Relaxed structures: GeSb4Te7

The amount of Ti in GeSb4Te7 was varied, by putting it in place of one Sb atom (site 1 of 2) in cells of 36 and 12 atoms. In each cell the atoms and the lattice relaxed.

Ti substituting for Sb (site 1 of 2) in GeSb4Te7 (P-3m1), 8.33% Ti, spin-polarized, relaxed in rev-vdW-DF2 (VASP):
{"group": "P31m", "cell": {"a": 7.422, "c": 23.545}, "sites": [["Ge", "3c", 0, 0.3345, 0.5009], ["Sb", "1a", 0, 0, 0.6602], ["Sb", "2b", "1/3", "2/3", 0.6577], ["Sb", "2b", "1/3", "2/3", 0.9139], ["Sb", "3c", 0, 0.6665, 0.0813], ["Sb", "3c", 0, 0.6672, 0.343], ["Te", "1a", 0, 0, 0.1538], ["Te", "1a", 0, 0, 0.4278], ["Te", "2b", "1/3", "2/3", 0.1558], ["Te", "2b", "1/3", "2/3", 0.428], ["Te", "3c", 0, 0.3143, 0.9943], ["Te", "3c", 0, 0.3338, 0.7315], ["Te", "3c", 0, 0.3344, 0.2691], ["Te", "3c", 0, 0.6655, 0.5717], ["Te", "3c", 0, 0.6951, 0.85], ["Ti", "1a", 0, 0, 0.9222]]}

Ti substituting for Sb (site 1 of 2) in GeSb4Te7 (P-3m1), 25% Ti, spin-polarized, relaxed in rev-vdW-DF2 (VASP):
12
Lattice="4.2056 0 0 -2.1028 3.6422 0 0 0 23.7751" pbc="T T T"
Sb 0 2.428 1.838
Te 2.103 1.214 3.557
Te 0 0 6.399
Sb 0 2.428 8.181
Te 2.103 1.214 10.179
Ge 0 0 11.955
Te 0 2.428 13.618
Sb 2.103 1.214 15.726
Te 0 0 17.458
Te 0 2.428 20.369
Ti 2.103 1.214 21.809
Te 0 0 23.449
